Relaxed structures: Sc7AlN8

One point defect at a time was put into Sc7AlN8: N vacancy (site 3 of 4); N vacancy (site 4 of 4); Sc vacancy (site 4 of 4). The perfect cell has 32 atoms. Its lattice was held, and the atoms relaxed.

A neutral N vacancy (site 3 of 4) in Sc7AlN8 (Pmmm), 32-atom cell, relaxed in r2SCAN:
{"group": "Fmm2", "cell": {"a": 6.294, "b": 17.815, "c": 12.583}, "sites": [["Al", "8b", 0.25, 0.25, 0.0006], ["N", "4a", 0, 0, 0.1239], ["N", "4a", 0, 0, 0.6246], ["N", "4a", 0, 0, 0.8757], ["N", "8c", 0, 0.2498, 0.8821], ["N", "8c", 0, 0.2499, 0.1173], ["N", "16e", 0.2485, 0.1258, 0.2506], ["N", "16e", 0.2489, 0.1282, 0.4997], ["Sc", "8b", 0.25, 0.25, 0.2487], ["Sc", "8c", 0, 0.1263, 0.8763], ["Sc", "8c", 0, 0.1272, 0.125], ["Sc", "8c", 0, 0.1272, 0.6225], ["Sc", "8c", 0, 0.1317, 0.3771], ["Sc", "8d", 0.2426, 0, 0.0031], ["Sc", "8d", 0.2427, 0, 0.7468]]}

A neutral N vacancy (site 3 of 4) in Sc7AlN8 (Pmmm), 32-atom cell, relaxed in PBEsol:
{"group": "Fmm2", "cell": {"a": 6.259, "b": 17.712, "c": 12.497}, "sites": [["Al", "8b", 0.25, 0.25, 0.4994], ["N", "4a", 0, 0, 0.1245], ["N", "4a", 0, 0, 0.375], ["N", "4a", 0, 0, 0.8762], ["N", "8c", 0, 0.2498, 0.1184], ["N", "8c", 0, 0.2499, 0.8824], ["N", "16e", 0.2484, 0.1256, 0.7493], ["N", "16e", 0.2489, 0.1276, 0.5003], ["Sc", "8b", 0.25, 0.25, 0.2514], ["Sc", "8c", 0, 0.126, 0.1239], ["Sc", "8c", 0, 0.1269, 0.8749], ["Sc", "8c", 0, 0.127, 0.3773], ["Sc", "8c", 0, 0.1316, 0.623], ["Sc", "8d", 0.2426, 0, 0.997], ["Sc", "8d", 0.2428, 0, 0.253]]}

A neutral N vacancy (site 4 of 4) in Sc7AlN8 (Pmmm), 32-atom cell, relaxed in r2SCAN:
{"group": "Fmm2", "cell": {"a": 6.294, "b": 12.583, "c": 17.815}, "sites": [["Al", "4a", 0, 0, 0.0077], ["Al", "4a", 0, 0, 0.4997], ["N", "4a", 0, 0, 0.1204], ["N", "4a", 0, 0, 0.3797], ["N", "4a", 0, 0, 0.6204], ["N", "8c", 0, 0.2498, 0.3766], ["N", "8c", 0, 0.2499, 0.1233], ["N", "16e", 0.2483, 0.1171, 0.9993], ["N", "16e", 0.2489, 0.1239, 0.7505], ["Sc", "4a", 0, 0, 0.2502], ["Sc", "4a", 0, 0, 0.7434], ["Sc", "8c", 0, 0.2479, 0.0006], ["Sc", "8c", 0, 0.2489, 0.7497], ["Sc", "16e", 0.244, 0.1261, 0.377], ["Sc", "16e", 0.2498, 0.1245, 0.1232]]}

A neutral N vacancy (site 4 of 4) in Sc7AlN8 (Pmmm), 32-atom cell, relaxed in PBEsol:
{"group": "Fmm2", "cell": {"a": 6.259, "b": 12.497, "c": 17.712}, "sites": [["Al", "4a", 0, 0, 0.0002], ["Al", "4a", 0, 0, 0.4928], ["N", "4a", 0, 0, 0.1209], ["N", "4a", 0, 0, 0.379], ["N", "4a", 0, 0, 0.879], ["N", "8c", 0, 0.2496, 0.1236], ["N", "8c", 0, 0.2498, 0.3765], ["N", "16e", 0.2485, 0.1176, 0.5008], ["N", "16e", 0.2488, 0.1239, 0.7495], ["Sc", "4a", 0, 0, 0.2498], ["Sc", "4a", 0, 0, 0.7567], ["Sc", "8c", 0, 0.2481, 0.4993], ["Sc", "8c", 0, 0.2489, 0.7503], ["Sc", "16e", 0.2439, 0.1262, 0.1233], ["Sc", "16e", 0.2496, 0.1247, 0.3766]]}

A neutral Sc vacancy (site 4 of 4) in Sc7AlN8 (Pmmm), 32-atom cell, relaxed in r2SCAN:
{"group": "Fmmm", "cell": {"a": 6.294, "b": 12.583, "c": 17.815}, "sites": [["Al", "8i", 0, 0, 0.2494], ["N", "8i", 0, 0, 0.1287], ["N", "8i", 0, 0, 0.3596], ["N", "16k", 0.25, 0.1204, 0.25], ["N", "16m", 0, 0.2479, 0.3736], ["N", "16o", 0.2332, 0.1309, 0], ["Sc", "4a", 0, 0, 0], ["Sc", "8c", 0, 0.25, 0.25], ["Sc", "8h", 0, 0.2431, 0.5], ["Sc", "32p", 0.2456, 0.1215, 0.3748]]}

A neutral Sc vacancy (site 4 of 4) in Sc7AlN8 (Pmmm), 32-atom cell, relaxed in PBEsol:
{"group": "Fmmm", "cell": {"a": 6.259, "b": 12.497, "c": 17.712}, "sites": [["Al", "8i", 0, 0, 0.2509], ["N", "8i", 0, 0, 0.1397], ["N", "8i", 0, 0, 0.372], ["N", "16k", 0.25, 0.1208, 0.25], ["N", "16m", 0, 0.248, 0.1263], ["N", "16o", 0.2336, 0.1309, 0.5], ["Sc", "4b", 0, 0, 0.5], ["Sc", "8c", 0, 0.25, 0.25], ["Sc", "8h", 0, 0.2434, 0], ["Sc", "32p", 0.2457, 0.1218, 0.1251]]}
